Crystal record: HfTiPd (P4/nmm)

This crystal was modelled from HfTiCu (P4/nmm) by replacing Cu by Pd.

r2SCAN: meta-GGA DFT, gave the structure
HSE06: hybrid DFT, relaxed for itself
PBEsol: plane-wave DFT, relaxed for itself
HISS+SOC: hybrid DFT, relaxed for itself

Computing times, on virtual CPUs of a shared AMD EPYC server
Method | k-points | One run
r2SCAN | 13×13×4 | 72 s on 1 CPU
PBEsol | 13×13×4 | 38 s on 1 CPU
r2SCAN+SOC | 13×13×4 | 68 s on 2 CPUs
HSE06 | 11×11×3 | 37 s on 6 CPUs
HISS+SOC | 11×11×3 | 85 s on 16 CPUs
One run is the wall time to compute the 6-atom cell from scratch, at fixed geometry with those k-points, plus any analysis of its bands, orbitals and charges, which differs between methods.

HSE06 tends to make a metal's bands too wide and its moments too large, so a GGA is often nearer to measurement. HISS+SOC tends to make a metal's bands too wide and its moments too large, so a GGA is often nearer to measurement. HISS is a doubly range-separated hybrid on PBE, with exact exchange only at middle range. The density of states is a broadened average over interpolated bands, and can be 20% or more from the value at the Fermi level itself.

The crystal is tetragonal (P4/nmm). Its primitive cell in JSON:
{"lattice_angstrom": [[3.1832, 0.0, 0.0], [0.0, 3.1832, 0.0], [0.0, 0.0, 10.4293]], "species": ["Ti", "Ti", "Pd", "Pd", "Hf", "Hf"], "fractional": [[0.5, 0.0, 0.4199], [0.0, 0.5, 0.5801], [0.5, 0.0, 0.7283], [0.0, 0.5, 0.2717], [0.5, 0.0, 0.0989], [0.0, 0.5, 0.9011]]}

At 0 K, r2SCAN finds no imaginary vibration at the zone centre.

Property | r2SCAN | HSE06 | PBEsol | HISS+SOC
Formation energy (eV/atom) | −0.480 | −0.526 | −0.481 | n/a
Volume per atom (Å³) | 17.61 | 17.68 | 17.20 | 17.62
Bulk modulus (GPa) | n/a | 147 | 151 | n/a
Density of states at E_F (states/eV per atom) | 0.64 | 0.51 | 0.67 | 0.51
Shear modulus (GPa) | n/a | 62 | 63 | n/a
Debye temperature from elasticity (K) | n/a | 313 | 313 | n/a
Highest phonon at Γ (cm⁻¹) | 298 | 306 | 295 | n/a

It has no band gap in r2SCAN, and the states at the Fermi level are mainly Ti d and Hf d. It has none in HSE06 or HISS+SOC either.